Relaxed structures: Nb8As3P5

Biaxial strain was applied to Nb8As3P5 in the (001) plane. Positive strain is tensile. Indices refer to the conventional cell of the ordered crystal (Cm). On the tetragonal axes of the simpler crystal in which P and As aren't told apart, (001) is of the type {101}. The atoms and the rest of the lattice relaxed, so that the only stress is the imposed one.

Nb8As3P5 (Cm), +1% biaxial strain in the (001) plane, relaxed in r2SCAN:
{"group": "Cm", "cell": {"a": 12.175, "b": 3.41, "c": 13.47, "beta": 106.43}, "sites": [["As", "2a", 0.0837, 0, 0.5233], ["As", "2a", 0.3301, 0, 0.2046], ["As", "2a", 0.3338, 0, 0.4589], ["Nb", "2a", 0, 0.5, 0.8758], ["Nb", "2a", 0.0006, 0.5, 0.6332], ["Nb", "2a", 0.0014, 0.5, 0.1215], ["Nb", "2a", 0.0023, 0.5, 0.3711], ["Nb", "2a", 0.2444, 0.5, 0.31], ["Nb", "2a", 0.2464, 0.5, 0.0548], ["Nb", "2a", 0.2499, 0.5, 0.813], ["Nb", "2a", 0.2535, 0.5, 0.5691], ["P", "2a", 0.0814, 0, 0.2677], ["P", "2a", 0.0826, 0, 0.019], ["P", "2a", 0.0842, 0, 0.7745], ["P", "2a", 0.3331, 0, 0.9569], ["P", "2a", 0.3336, 0, 0.7118]]}

Nb8As3P5 (Cm), +1% biaxial strain in the (001) plane, relaxed in PBEsol:
{"group": "Cm", "cell": {"a": 12.009, "b": 3.389, "c": 13.39, "beta": 106.54}, "sites": [["As", "2a", 0.1665, 0.5, 0.5411], ["As", "2a", 0.1701, 0.5, 0.7957], ["As", "2a", 0.4169, 0.5, 0.4767], ["Nb", "2a", 0.2463, 0, 0.4307], ["Nb", "2a", 0.2499, 0, 0.1868], ["Nb", "2a", 0.2532, 0, 0.9453], ["Nb", "2a", 0.2552, 0, 0.6899], ["Nb", "2a", 0.4974, 0, 0.6288], ["Nb", "2a", 0.4981, 0, 0.8785], ["Nb", "2a", 0.4992, 0, 0.3666], ["Nb", "2a", 0.4997, 0, 0.1242], ["P", "2a", 0.1669, 0.5, 0.2882], ["P", "2a", 0.1671, 0.5, 0.0433], ["P", "2a", 0.4159, 0.5, 0.2253], ["P", "2a", 0.4175, 0.5, 0.9811], ["P", "2a", 0.4188, 0.5, 0.7325]]}

Nb8As3P5 (Cm), +2% biaxial strain in the (001) plane, relaxed in r2SCAN:
{"group": "Cm", "cell": {"a": 12.296, "b": 3.443, "c": 13.376, "beta": 106.58}, "sites": [["As", "2a", 0.1662, 0.5, 0.5414], ["As", "2a", 0.1699, 0.5, 0.7955], ["As", "2a", 0.4157, 0.5, 0.4761], ["Nb", "2a", 0.2469, 0, 0.4316], ["Nb", "2a", 0.2506, 0, 0.1876], ["Nb", "2a", 0.2542, 0, 0.9457], ["Nb", "2a", 0.2562, 0, 0.6906], ["Nb", "2a", 0.4974, 0, 0.6285], ["Nb", "2a", 0.4985, 0, 0.8782], ["Nb", "2a", 0.4992, 0, 0.3667], ["Nb", "2a", 0.4999, 0, 0.1239], ["P", "2a", 0.1664, 0.5, 0.2884], ["P", "2a", 0.1671, 0.5, 0.0432], ["P", "2a", 0.4155, 0.5, 0.2251], ["P", "2a", 0.4172, 0.5, 0.9805], ["P", "2a", 0.4183, 0.5, 0.7317]]}

Nb8As3P5 (Cm), +2% biaxial strain in the (001) plane, relaxed in PBEsol:
{"group": "Cm", "cell": {"a": 12.127, "b": 3.423, "c": 13.288, "beta": 106.67}, "sites": [["As", "2a", 0.0839, 0, 0.524], ["As", "2a", 0.3299, 0, 0.2042], ["As", "2a", 0.3335, 0, 0.4585], ["Nb", "2a", 0.0003, 0.5, 0.8761], ["Nb", "2a", 0.001, 0.5, 0.6335], ["Nb", "2a", 0.0019, 0.5, 0.1218], ["Nb", "2a", 0.003, 0.5, 0.3716], ["Nb", "2a", 0.2441, 0.5, 0.3094], ["Nb", "2a", 0.2461, 0.5, 0.0542], ["Nb", "2a", 0.2495, 0.5, 0.8125], ["Nb", "2a", 0.2532, 0.5, 0.5685], ["P", "2a", 0.0816, 0, 0.2682], ["P", "2a", 0.0828, 0, 0.0195], ["P", "2a", 0.0845, 0, 0.7752], ["P", "2a", 0.3327, 0, 0.9566], ["P", "2a", 0.3331, 0, 0.7115]]}

Nb8As3P5 (Cm), +3% biaxial strain in the (001) plane, relaxed in r2SCAN:
{"group": "Cm", "cell": {"a": 12.416, "b": 3.477, "c": 13.289, "beta": 106.73}, "sites": [["As", "2a", 0.1662, 0.5, 0.5417], ["As", "2a", 0.1699, 0.5, 0.7955], ["As", "2a", 0.4151, 0.5, 0.4756], ["Nb", "2a", 0.2473, 0, 0.4323], ["Nb", "2a", 0.251, 0, 0.1881], ["Nb", "2a", 0.2548, 0, 0.9462], ["Nb", "2a", 0.2568, 0, 0.6912], ["Nb", "2a", 0.4969, 0, 0.6281], ["Nb", "2a", 0.4984, 0, 0.8778], ["Nb", "2a", 0.4989, 0, 0.3665], ["Nb", "2a", 0.4997, 0, 0.1236], ["P", "2a", 0.1664, 0.5, 0.2887], ["P", "2a", 0.1672, 0.5, 0.0433], ["P", "2a", 0.4153, 0.5, 0.2249], ["P", "2a", 0.417, 0.5, 0.98], ["P", "2a", 0.418, 0.5, 0.7312]]}

Nb8As3P5 (Cm), +3% biaxial strain in the (001) plane, relaxed in PBEsol:
{"group": "Cm", "cell": {"a": 12.246, "b": 3.457, "c": 13.191, "beta": 106.78}, "sites": [["As", "2a", 0.1665, 0.5, 0.5418], ["As", "2a", 0.1702, 0.5, 0.7958], ["As", "2a", 0.4154, 0.5, 0.4755], ["Nb", "2a", 0.2472, 0, 0.4322], ["Nb", "2a", 0.251, 0, 0.1881], ["Nb", "2a", 0.2546, 0, 0.9463], ["Nb", "2a", 0.2566, 0, 0.6912], ["Nb", "2a", 0.4966, 0, 0.628], ["Nb", "2a", 0.498, 0, 0.8779], ["Nb", "2a", 0.4989, 0, 0.3664], ["Nb", "2a", 0.4995, 0, 0.1236], ["P", "2a", 0.167, 0.5, 0.2887], ["P", "2a", 0.1675, 0.5, 0.0435], ["P", "2a", 0.4153, 0.5, 0.2245], ["P", "2a", 0.4168, 0.5, 0.9799], ["P", "2a", 0.4179, 0.5, 0.7313]]}

Nb8As3P5 (Cm), +3% biaxial strain in the (001) plane, other dimensions held, relaxed in r2SCAN:
{"group": "Cm", "cell": {"a": 12.416, "b": 3.477, "c": 13.602, "beta": 106.74}, "sites": [["As", "2a", 0.0843, 0, 0.5239], ["As", "2a", 0.3301, 0, 0.2045], ["As", "2a", 0.3338, 0, 0.4587], ["Nb", "2a", 0.0001, 0.5, 0.8761], ["Nb", "2a", 0.0008, 0.5, 0.6337], ["Nb", "2a", 0.0015, 0.5, 0.1218], ["Nb", "2a", 0.0026, 0.5, 0.3713], ["Nb", "2a", 0.2439, 0.5, 0.3094], ["Nb", "2a", 0.2459, 0.5, 0.0542], ["Nb", "2a", 0.2496, 0.5, 0.8125], ["Nb", "2a", 0.2534, 0.5, 0.5686], ["P", "2a", 0.0817, 0, 0.2683], ["P", "2a", 0.0826, 0, 0.0193], ["P", "2a", 0.0842, 0, 0.7747], ["P", "2a", 0.3329, 0, 0.9568], ["P", "2a", 0.3337, 0, 0.7117]]}

Nb8As3P5 (Cm), +3% biaxial strain in the (001) plane, other dimensions held, relaxed in PBEsol:
{"group": "Cm", "cell": {"a": 12.246, "b": 3.457, "c": 13.531, "beta": 106.88}, "sites": [["As", "2a", 0.1665, 0.5, 0.5413], ["As", "2a", 0.1701, 0.5, 0.7959], ["As", "2a", 0.4163, 0.5, 0.476], ["Nb", "2a", 0.2465, 0, 0.4313], ["Nb", "2a", 0.2503, 0, 0.1874], ["Nb", "2a", 0.2538, 0, 0.946], ["Nb", "2a", 0.2557, 0, 0.6906], ["Nb", "2a", 0.497, 0, 0.6286], ["Nb", "2a", 0.4981, 0, 0.8783], ["Nb", "2a", 0.4991, 0, 0.3662], ["Nb", "2a", 0.4997, 0, 0.1239], ["P", "2a", 0.1669, 0.5, 0.2883], ["P", "2a", 0.1673, 0.5, 0.0434], ["P", "2a", 0.4159, 0.5, 0.2249], ["P", "2a", 0.4174, 0.5, 0.9807], ["P", "2a", 0.4184, 0.5, 0.7319]]}
